Relaxed structures: CaH2

One point defect at a time was put into CaH2: H vacancy (11-fold site); O interstitial. The perfect cell has 48 atoms. Its lattice was held, and the atoms relaxed.

A neutral H vacancy (11-fold site) in CaH2 (Pnma), 48-atom cell, spin-polarized, relaxed in PBE:
47
Lattice="-6.7655 -5.9016 0 -6.7655 5.9016 0 0 5.9016 -7.1429" pbc="T T T"
Ca -7.567 1.373 -6.25
H -9.672 2.115 -6.25
Ca -2.669 4.342 -6.25
Ca -9.376 4.359 -6.25
H -7.231 5.047 -6.25
H -0.505 5.028 -6.25
H -11.33 5.73 -6.25
H -4.587 5.766 -6.25
Ca -7.506 7.316 -6.25
H -9.669 7.975 -6.25
H -5.57 8.702 -6.25
Ca -6.018 -1.414 -4.478
H -8.96 0.153 -4.486
H -6.261 0.87 -4.492
Ca -10.898 1.551 -4.471
H -7.961 3.109 -4.463
H -1.213 3.099 -4.461
H -10.632 3.814 -4.465
H -3.906 3.776 -4.477
H -8.922 6.04 -4.45
H -6.278 6.773 -4.455
Ca -4.094 1.504 -4.437
Ca -6.03 4.523 -4.425
H -7.262 -0.84 -2.708
H -4.581 -0.153 -2.667
Ca -7.5 1.425 -2.695
H -9.648 2.096 -2.695
H -2.882 2.096 -2.662
H -12.331 2.809 -2.701
H -5.566 2.809 -2.656
Ca -9.403 4.36 -2.668
Ca -2.638 4.36 -2.69
H -4.581 5.748 -2.69
Ca -7.5 7.327 -2.662
H -7.262 5.061 -2.649
H -7.961 -2.793 -0.894
H -3.906 -2.126 -0.88
Ca -6.03 -1.378 -0.932
H -8.922 0.138 -0.907
H -2.194 0.153 -0.872
H -13.027 0.87 -0.865
H -6.278 0.872 -0.902
Ca -10.859 1.504 -0.92
Ca -4.132 1.551 -0.887
H -7.979 3.099 -0.896
H -3.866 3.814 -0.892
Ca -6.018 4.488 -0.879

A neutral O interstitial in CaH2 (Pnma), 48-atom cell, relaxed in PBE:
49
Lattice="-6.7655 -5.9016 0 -6.7655 5.9016 0 0 5.9016 -7.1429" pbc="T T T"
Ca -7.429 1.446 -6.266
H -9.624 2.124 -6.293
Ca -2.589 4.409 -6.261
H -0.427 5.07 -6.258
H -5.508 8.721 -6.275
H -5.483 2.827 -6.223
Ca -9.315 4.424 -6.213
H -7.191 5.135 -6.213
H -11.274 5.772 -6.249
H -4.536 5.787 -6.233
Ca -7.463 7.366 -6.238
H -9.601 8.044 -6.245
Ca -5.95 -1.365 -4.467
H -8.899 0.199 -4.476
H -6.209 0.897 -4.467
Ca -10.833 1.585 -4.47
Ca -4.067 1.585 -4.457
H -7.909 3.15 -4.481
H -10.574 3.843 -4.465
H -3.809 3.842 -4.464
Ca -5.95 4.537 -4.461
H -8.899 6.101 -4.452
H -6.21 6.799 -4.462
H -1.145 3.15 -4.448
H -7.191 -0.767 -2.716
H -4.536 -0.114 -2.695
Ca -7.462 1.465 -2.691
H -9.601 2.143 -2.683
H -12.248 2.827 -2.706
H -5.508 2.82 -2.653
Ca -9.355 4.409 -2.668
Ca -2.551 4.427 -2.717
H -7.192 5.07 -2.671
H -4.51 5.773 -2.68
Ca -7.428 7.348 -2.662
H -2.857 2.126 -2.633
H -8.816 -3.045 -0.9
O -7.863 -2.81 -0.891
H -3.846 -2.049 -0.893
Ca -6.038 -1.407 -0.893
H -8.899 0.2 -0.893
H -2.165 0.172 -0.893
H -12.939 0.836 -0.893
H -6.276 0.858 -0.893
Ca -4.178 1.498 -0.892
Ca -10.824 1.579 -0.892
H -7.91 3.142 -0.893
H -3.741 3.767 -0.894
Ca -5.936 4.512 -0.893
